Crystal record: La4Ru4AlGa (C2)

This crystal was built from La2Ru2Al (C2/c) by replacing 50% of the Al by Ga in an ordered pattern.

How was it computed?
The geometry is from r2SCAN (our DFT code, 500 eV cutoff) under symmetry constraints. Values from the hybrid HSE06 (our DFT code), PBEsol (our DFT code) and the machine-learned potential MACE-MPA-0 follow a separate relaxation.

Computing times, on virtual CPUs of a shared AMD EPYC server
Method | k-points | One run
r2SCAN (our DFT code) | 7×7×5 | 3.2 min on 1 CPU
PBEsol (our DFT code) | 7×7×5 | 1.9 min on 1 CPU
r2SCAN+SOC (our DFT code) | 7×7×5 | 3.3 min on 4 CPUs
TM (VASP) | 7×7×5 | not given
HSE06 (our DFT code) | 7×7×5 | 2.3 min on 8 CPUs
MACE-MPA-0 | n/a | under 1 s on 1 CPU
One run is the wall time to compute the 10-atom cell from scratch, at fixed geometry with those k-points, plus any analysis of its bands, orbitals and charges, which differs between methods.

HSE06 tends to make a metal's bands too wide and its moments too large, so a GGA is often nearer to measurement. The density of states is a broadened average over interpolated bands, and can be 20% or more from the value at the Fermi level itself.

Where are the atoms?
The crystal is monoclinic (C2). Its primitive cell in POSCAR format:
La4Ru4AlGa
1.0
5.078 -2.9652 -0.1252
5.078 2.9652 -0.1252
-2.656 0 7.4244
Ga Al Ru La
1 1 4 4
Direct
0.4113 0.5887 0.75
0.5851 0.4149 0.25
0.793 0.4766 0.0338
0.2047 0.5178 0.9677
0.5234 0.207 0.4662
0.4822 0.7953 0.5323
0.0113 0.2934 0.6608
0.99 0.7075 0.3431
0.7066 0.9887 0.8392
0.2925 0.01 0.1569

What does the calculation predict?
Property | r2SCAN | HSE06 | PBEsol | MACE-MPA-0
Formation energy (eV/atom) | −0.442 | −0.484 | −0.368 | −0.430
Volume per atom (Å³) | 22.16 | 21.98 | 21.20 | 22.12
Bulk modulus (GPa) | 84 | n/a | 96 | 86
Density of states within 0.4 eV of E_F (states/eV per atom) | 0.55 | 0.38 | 0.64 | n/a
Shear modulus (GPa) | 29 | n/a | 23 | 19
Debye temperature from elasticity (K) | 227 | n/a | 202 | 188

It has no band gap in r2SCAN. It has none in HSE06 either.

What is known of its stability?
At 0 K, PBEsol finds no imaginary vibration at the zone centre.